Monoclinic Al3PAs2 from first principles

Al3PAs2 was built from Al3PAs2 (Imm2; itself made from AlAs by substitution) by rearranging the P and As atoms into a pattern of space group Cm.

Method
PBE: plane-wave DFT (VASP), gave the structure
HSE06@PBE: hybrid DFT (GPAW), at the PBE geometry
PET-MAD-S 1.6+D3(BJ): machine-learned potential, relaxed for itself

Computing times, on virtual CPUs of a shared server
Method | k-points | One run
PBE (VASP) | 4×4×4 | not given
SCAN (GPAW) | 4×4×4 | 2.5 min on 4 CPUs
HSE06@PBE (GPAW) | 2×3×3 | 75 s on 2 CPUs
PET-MAD-S 1.6+D3(BJ) | n/a | under 1 s on 1 CPU
One run is the wall time to compute the 12-atom cell from scratch, at fixed geometry with those k-points, plus any analysis of its bands, orbitals and charges, which differs between methods.

The HSE06@PBE k-mesh misses a band edge, which was reached by a step of 0.30 eV along the PBE bands. The formation energy's elemental references include orthorhombic P.

Structure
The crystal is monoclinic (Cm). Its primitive cell in extended XYZ format, in Å:
12
Lattice="3.9996 -0.0012 5.6539 3.9988 -0.0012 -5.6533 2.0011 5.997 -2.8267" pbc="T T T"
Al 5.955 1.887 2.796
Al 6.044 1.946 -2.826
Al 3.996 3.944 -0.037
Al 8.004 3.942 -0.092
Al 7.954 0.001 -0.03
Al 6.045 5.94 -2.826
P 8.002 5.936 -1.444
P 8.001 1.948 -1.444
As 3.999 5.958 -1.45
As 3.997 1.929 -1.45
As 5.994 3.943 -4.27
As 6.005 3.943 1.387

Stability
At 0 K, PBE finds no imaginary vibration at the zone centre. In PBE another ordering, of space group Cc, lies 2 meV/atom lower.

Properties
Method | Band gap (eV) | Formation energy (eV/atom) | Volume per atom (Å³) | Bulk modulus (GPa)
PBE | 1.46 | −0.530 | 22.60 | 72
HSE06@PBE | 2.13 | n/a | n/a | n/a
PET-MAD-S 1.6+D3(BJ) | n/a | −0.632 | 21.78 | 73

In PBE the gap is indirect; the valence edge is mainly As p.